Orthorhombic CoPt2Ni3GeSi5 from first principles

This crystal was derived from Co3Ni3GeSi5 (Pmm2; itself made from NiSi by substitution) by replacing 66.7% of the Co by Ir in an ordered pattern, then replacing Ir by Pt.

How was it computed?
We optimised the atoms and lattice with plane-wave r2SCAN in VASP, keeping the symmetry. For comparison we relaxed it with PBEsol (VASP) and the machine-learned potential MACE-MPA-0.

Computing times, on virtual CPUs of a shared Intel Xeon server
Method | k-points | One run
r2SCAN (VASP) | 11×9×2 | not given
r2SCAN (GPAW) | 11×9×2 | 6.1 min on 8 CPUs
PBEsol (VASP) | 11×9×2 | not given
r2SCAN-L (VASP) | 11×9×2 | not given
rMS-RPBEl (VASP) | 11×9×2 | not given
MACE-MPA-0 | n/a | under 1 s on 1 CPU
One run is the wall time to compute the 12-atom cell from scratch, at fixed geometry with those k-points, plus any analysis of its bands, orbitals and charges, which differs between methods.

The relaxed crystal lies within 0.1 Å of the higher symmetry P4mm. In a test of crystals so near a higher symmetry, about one in twenty had stopped over 1 meV per atom short of its minimum. The properties listed below are for a state with no moment on Co or Ni. The density of states is a broadened average over interpolated bands, and can be 20% or more from the value at the Fermi level itself.

Where are the atoms?
The crystal is orthorhombic, Pmm2 (No. 25), with a = 3.235 Å, b = 3.264 Å, c = 14.436 Å. Its sites are Si 1a (0, 0, 0.9465), 1a (0, 0, 0.6024), 1d (1/2, 1/2, 0.3865), 1a (0, 0, 0.2875), 1d (1/2, 1/2, 0.0499); Pt 1a (0, 0, 0.7782), 1a (0, 0, 0.1195); Co 1d (1/2, 1/2, 0.8964); Ni 1a (0, 0, 0.4461), 1d (1/2, 1/2, 0.5452), 1d (1/2, 1/2, 0.2297); Ge 1d (1/2, 1/2, 0.7120).

What is known of its stability?
At 0 K, MACE-MPA-0 finds it unstable, with imaginary vibration in a supercell of 48 atoms (down to 33i cm⁻¹).

What does the calculation predict?
Method | Formation energy (eV/atom) | Volume per atom (Å³) | Bulk modulus (GPa) | Density of states within 0.4 eV of E_F (states/eV per atom)
r2SCAN | −0.365 | 12.71 | n/a | 0.27
PBEsol | −0.498 | 12.59 | n/a | 0.32
MACE-MPA-0 | −0.412 | 12.89 | 176 | n/a

It has no band gap in r2SCAN.